Relaxed structures: Pb3S2Se

In Pb3S2Se, every Pb atom was replaced by Ge or Sn. Each began in the structure of Pb3S2Se, and the atoms and the lattice relaxed within its symmetry.

Pb3S2Se (P-3m1), relaxed in optB88-vdW (VASP):
{"group": "P-3m1", "cell": {"a": 4.28, "c": 10.482}, "sites": [["Pb", "1a", 0, 0, 0], ["Pb", "2d", "1/3", "2/3", 0.6753], ["S", "2d", "1/3", "2/3", 0.1625], ["Se", "1b", 0, 0, 0.5]]}

Ge3S2Se (P-3m1), unstable to distortion according to a learned potential, relaxed in PBEsol (GPAW):
{"group": "P-3m1", "cell": {"a": 3.826, "c": 9.351}, "sites": [["Ge", "1a", 0, 0, 0], ["Ge", "2d", "1/3", "2/3", 0.6764], ["S", "2d", "1/3", "2/3", 0.1616], ["Se", "1b", 0, 0, 0.5]]}

Ge3S2Se (P-3m1), unstable to distortion according to a learned potential, relaxed in optB88-vdW (VASP):
{"group": "P-3m1", "cell": {"a": 3.923, "c": 9.598}, "sites": [["Ge", "1a", 0, 0, 0], ["Ge", "2d", "1/3", "2/3", 0.6759], ["S", "2d", "1/3", "2/3", 0.162], ["Se", "1b", 0, 0, 0.5]]}

Ge3S2Se (P-3m1), unstable to distortion according to a learned potential, relaxed in PBE (SIESTA):
{"group": "P-3m1", "cell": {"a": 3.935, "c": 9.629}, "sites": [["Ge", "1a", 0, 0, 0], ["Ge", "2d", "1/3", "2/3", 0.6768], ["S", "2d", "1/3", "2/3", 0.1617], ["Se", "1b", 0, 0, 0.5]]}

Sn3S2Se (P-3m1), unstable to distortion according to a learned potential, relaxed in PBEsol (GPAW):
{"group": "P-3m1", "cell": {"a": 4.106, "c": 10.043}, "sites": [["S", "2d", "1/3", "2/3", 0.1618], ["Se", "1b", 0, 0, 0.5], ["Sn", "1a", 0, 0, 0], ["Sn", "2d", "1/3", "2/3", 0.676]]}

Sn3S2Se (P-3m1), unstable to distortion according to a learned potential, relaxed in optB88-vdW (VASP):
{"group": "P-3m1", "cell": {"a": 4.183, "c": 10.24}, "sites": [["S", "2d", "1/3", "2/3", 0.1621], ["Se", "1b", 0, 0, 0.5], ["Sn", "1a", 0, 0, 0], ["Sn", "2d", "1/3", "2/3", 0.6757]]}

Sn3S2Se (P-3m1), unstable to distortion according to a learned potential, relaxed in PBE (SIESTA):
{"group": "P-3m1", "cell": {"a": 4.217, "c": 10.321}, "sites": [["S", "2d", "1/3", "2/3", 0.1619], ["Se", "1b", 0, 0, 0.5], ["Sn", "1a", 0, 0, 0], ["Sn", "2d", "1/3", "2/3", 0.6763]]}

Sn3S2Se (P-3m1), held on the lattice of Pb3S2Se, relaxed in PBEsol (GPAW):
{"group": "P-3m1", "cell": {"a": 4.215, "c": 10.319}, "sites": [["S", "2d", "1/3", "2/3", 0.1623], ["Se", "1b", 0, 0, 0.5], ["Sn", "1a", 0, 0, 0], ["Sn", "2d", "1/3", "2/3", 0.6755]]}

Sn3S2Se (P-3m1), held on the lattice of Pb3S2Se, relaxed in optB88-vdW (VASP):
{"group": "P-3m1", "cell": {"a": 4.28, "c": 10.481}, "sites": [["S", "2d", "1/3", "2/3", 0.1624], ["Se", "1b", 0, 0, 0.5], ["Sn", "1a", 0, 0, 0], ["Sn", "2d", "1/3", "2/3", 0.6754]]}

Sn3S2Se (P-3m1), held on the lattice of Pb3S2Se, relaxed in PBE (SIESTA):
{"group": "P-3m1", "cell": {"a": 4.321, "c": 10.596}, "sites": [["S", "2d", "1/3", "2/3", 0.1621], ["Se", "1b", 0, 0, 0.5], ["Sn", "1a", 0, 0, 0], ["Sn", "2d", "1/3", "2/3", 0.6759]]}
